Relaxed structures: KGa3

In KGa3, one Ga atom in 18 (4-fold site) was replaced by Ge, Sn or Pb. All runs used one cell of 24 atoms, in which the atoms and the lattice relaxed.

KGa3 (F222), relaxed in r2SCAN:
{"group": "F222", "cell": {"a": 8.791, "b": 8.842, "c": 14.718}, "sites": [["Ga", "4b", 0, 0, 0.5], ["Ga", "16k", 0.1028, 0.1034, 0.7784], ["Ga", "16k", 0.1533, 0.1528, 0.6076], ["K", "4a", 0, 0, 0], ["K", "8h", 0.25, 0.25, 0.1266]]}

Ge substituting for Ga (4-fold site) in KGa3 (F222), 1 in 18, relaxed in r2SCAN:
{"group": "C222", "cell": {"a": 8.896, "b": 14.735, "c": 8.721}, "sites": [["Ga", "2d", 0, 0, 0.5], ["Ga", "8l", 0.1027, 0.2198, 0.8989], ["Ga", "8l", 0.1036, 0.2787, 0.6024], ["Ga", "8l", 0.1512, 0.1075, 0.654], ["Ga", "8l", 0.1521, 0.3895, 0.848], ["Ge", "2b", 0, 0.5, 0], ["K", "2a", 0, 0, 0], ["K", "2c", 0, 0.5, 0.5], ["K", "8l", 0.2475, 0.1267, 0.2527]]}

Ge substituting for Ga (4-fold site) in KGa3 (F222), 1 in 18, relaxed in PBEsol:
{"group": "C222", "cell": {"a": 8.886, "b": 14.723, "c": 8.674}, "sites": [["Ga", "2d", 0, 0, 0.5], ["Ga", "8l", 0.1033, 0.2194, 0.8996], ["Ga", "8l", 0.1039, 0.2791, 0.602], ["Ga", "8l", 0.1504, 0.1076, 0.6536], ["Ga", "8l", 0.1516, 0.3895, 0.849], ["Ge", "2b", 0, 0.5, 0], ["K", "2a", 0, 0, 0], ["K", "2c", 0, 0.5, 0.5], ["K", "8l", 0.2473, 0.1267, 0.2529]]}

Sn substituting for Ga (4-fold site) in KGa3 (F222), 1 in 18, relaxed in r2SCAN:
{"group": "C222", "cell": {"a": 8.969, "b": 14.953, "c": 8.783}, "sites": [["Ga", "2d", 0, 0, 0.5], ["Ga", "8l", 0.1011, 0.2189, 0.8974], ["Ga", "8l", 0.1039, 0.2787, 0.5998], ["Ga", "8l", 0.1472, 0.11, 0.6498], ["Ga", "8l", 0.1575, 0.3838, 0.841], ["K", "2a", 0, 0, 0], ["K", "2c", 0, 0.5, 0.5], ["K", "8l", 0.2468, 0.1269, 0.2536], ["Sn", "2b", 0, 0.5, 0]]}

Sn substituting for Ga (4-fold site) in KGa3 (F222), 1 in 18, relaxed in PBEsol:
{"group": "C222", "cell": {"a": 8.948, "b": 14.942, "c": 8.731}, "sites": [["Ga", "2d", 0, 0, 0.5], ["Ga", "8l", 0.1012, 0.2187, 0.8978], ["Ga", "8l", 0.1043, 0.2792, 0.5992], ["Ga", "8l", 0.1462, 0.1102, 0.6487], ["Ga", "8l", 0.1572, 0.3839, 0.8415], ["K", "2a", 0, 0, 0], ["K", "2c", 0, 0.5, 0.5], ["K", "8l", 0.2468, 0.1272, 0.2532], ["Sn", "2b", 0, 0.5, 0]]}

Pb substituting for Ga (4-fold site) in KGa3 (F222), 1 in 18, relaxed in r2SCAN:
{"group": "C222", "cell": {"a": 9.006, "b": 15.061, "c": 8.799}, "sites": [["Ga", "2d", 0, 0, 0.5], ["Ga", "8l", 0.1004, 0.2191, 0.8968], ["Ga", "8l", 0.1041, 0.2784, 0.5986], ["Ga", "8l", 0.1447, 0.1107, 0.6482], ["Ga", "8l", 0.1598, 0.3819, 0.8379], ["K", "2a", 0, 0, 0], ["K", "2c", 0, 0.5, 0.5], ["K", "8l", 0.248, 0.127, 0.2527], ["Pb", "2b", 0, 0.5, 0]]}

Pb substituting for Ga (4-fold site) in KGa3 (F222), 1 in 18, relaxed in PBEsol:
{"group": "C222", "cell": {"a": 9.009, "b": 15.084, "c": 8.737}, "sites": [["Ga", "2d", 0, 0, 0.5], ["Ga", "8l", 0.101, 0.2197, 0.8972], ["Ga", "8l", 0.1053, 0.2785, 0.5973], ["Ga", "8l", 0.1437, 0.1106, 0.6467], ["Ga", "8l", 0.1608, 0.3825, 0.8384], ["K", "2a", 0, 0, 0], ["K", "2c", 0, 0.5, 0.5], ["K", "8l", 0.2477, 0.1275, 0.2522], ["Pb", "2b", 0, 0.5, 0]]}
